Relaxed structures: MgZnO2

Biaxial strain was applied to MgZnO2 in the (0001) plane. Positive strain is tensile. Indices refer to the conventional cell of the ordered crystal (P3m1). On the cubic axes of the simpler crystal in which Mg and Zn aren't told apart, (0001) is of the type {111}. The atoms and the rest of the lattice relaxed, so that the only stress is the imposed one.

MgZnO2 (P3m1), -1.2% biaxial strain in the (0001) plane, relaxed in PBEsol (VASP):
{"group": "P3m1", "cell": {"a": 3.192, "c": 15.918}, "sites": [["Mg", "1a", 0, 0, 0.4994], ["Mg", "1b", "1/3", "2/3", 0.8333], ["Mg", "1c", "2/3", "1/3", 0.6664], ["O", "1a", 0, 0, 0.1248], ["O", "1a", 0, 0, 0.6234], ["O", "1b", "1/3", "2/3", 0.4588], ["O", "1b", "1/3", "2/3", 0.9571], ["O", "1c", "2/3", "1/3", 0.2916], ["O", "1c", "2/3", "1/3", 0.7905], ["Zn", "1a", 0, 0, 0.0014], ["Zn", "1b", "1/3", "2/3", 0.3353], ["Zn", "1c", "2/3", "1/3", 0.168]]}

MgZnO2 (P3m1), -2.4% biaxial strain in the (0001) plane, relaxed in PBEsol (VASP):
{"group": "P3m1", "cell": {"a": 3.153, "c": 16.06}, "sites": [["Mg", "1a", 0, 0, 0.5003], ["Mg", "1b", "1/3", "2/3", 0.8337], ["Mg", "1c", "2/3", "1/3", 0.6671], ["O", "1a", 0, 0, 0.1239], ["O", "1a", 0, 0, 0.6229], ["O", "1b", "1/3", "2/3", 0.4583], ["O", "1b", "1/3", "2/3", 0.9559], ["O", "1c", "2/3", "1/3", 0.2909], ["O", "1c", "2/3", "1/3", 0.7896], ["Zn", "1a", 0, 0, 0.002], ["Zn", "1b", "1/3", "2/3", 0.3364], ["Zn", "1c", "2/3", "1/3", 0.1689]]}

MgZnO2 (P3m1), -3.6% biaxial strain in the (0001) plane, relaxed in PBEsol (VASP):
{"group": "P3m1", "cell": {"a": 3.114, "c": 16.202}, "sites": [["Mg", "1a", 0, 0, 0.5012], ["Mg", "1b", "1/3", "2/3", 0.834], ["Mg", "1c", "2/3", "1/3", 0.6677], ["O", "1a", 0, 0, 0.123], ["O", "1a", 0, 0, 0.6223], ["O", "1b", "1/3", "2/3", 0.4579], ["O", "1b", "1/3", "2/3", 0.9547], ["O", "1c", "2/3", "1/3", 0.2903], ["O", "1c", "2/3", "1/3", 0.7887], ["Zn", "1a", 0, 0, 0.0027], ["Zn", "1b", "1/3", "2/3", 0.3376], ["Zn", "1c", "2/3", "1/3", 0.1699]]}

MgZnO2 (P3m1), -3.6% biaxial strain in the (0001) plane, other dimensions held, relaxed in PBEsol (VASP):
{"group": "P3m1", "cell": {"a": 3.114, "c": 15.777}, "sites": [["Mg", "1a", 0, 0, 0.5005], ["Mg", "1b", "1/3", "2/3", 0.8334], ["Mg", "1c", "2/3", "1/3", 0.667], ["O", "1a", 0, 0, 0.1238], ["O", "1a", 0, 0, 0.6231], ["O", "1b", "1/3", "2/3", 0.4589], ["O", "1b", "1/3", "2/3", 0.9556], ["O", "1c", "2/3", "1/3", 0.2911], ["O", "1c", "2/3", "1/3", 0.7896], ["Zn", "1a", 0, 0, 0.0016], ["Zn", "1b", "1/3", "2/3", 0.3367], ["Zn", "1c", "2/3", "1/3", 0.1688]]}
